Relaxed structures: CoAgCu2

Hydrostatic pressure was applied to CoAgCu2. The atoms and the lattice relaxed at each pressure.

CoAgCu2 (P4/mmm), at 2.5 GPa, spin-polarized, relaxed in PBE (VASP):
{"group": "P4/mmm", "cell": {"a": 2.654, "c": 7.389}, "sites": [["Ag", "1d", 0.5, 0.5, 0.5], ["Co", "1c", 0.5, 0.5, 0], ["Cu", "2g", 0, 0, 0.2261]]}

CoAgCu2 (P4/mmm), at 5 GPa, spin-polarized, relaxed in PBE (VASP):
{"group": "P4/mmm", "cell": {"a": 2.642, "c": 7.329}, "sites": [["Ag", "1d", 0.5, 0.5, 0.5], ["Co", "1c", 0.5, 0.5, 0], ["Cu", "2g", 0, 0, 0.2265]]}

CoAgCu2 (P4/mmm), at 7.5 GPa, spin-polarized, relaxed in PBE (VASP):
{"group": "P4/mmm", "cell": {"a": 2.632, "c": 7.272}, "sites": [["Ag", "1d", 0.5, 0.5, 0.5], ["Co", "1c", 0.5, 0.5, 0], ["Cu", "2g", 0, 0, 0.2267]]}
